Relaxed structures: Nb2O5

In Nb2O5, every O atom was replaced by S or Se. Each began in the structure of Nb2O5, and the atoms and the lattice relaxed within its symmetry.

Nb2S5 (I4/mmm), unstable to distortion according to a learned potential, relaxed in r2SCAN (VASP):
{"group": "I4/mmm", "cell": {"a": 6.479, "c": 11.422}, "sites": [["Nb", "4e", 0, 0, 0.1998], ["S", "2a", 0, 0, 0], ["S", "8f", 0.25, 0.25, 0.25]]}

Nb2Se5 (I4/mmm), unstable to distortion according to a learned potential, relaxed in r2SCAN (VASP):
{"group": "I4/mmm", "cell": {"a": 6.812, "c": 11.973}, "sites": [["Nb", "4e", 0, 0, 0.2001], ["Se", "2a", 0, 0, 0], ["Se", "8f", 0.25, 0.25, 0.25]]}
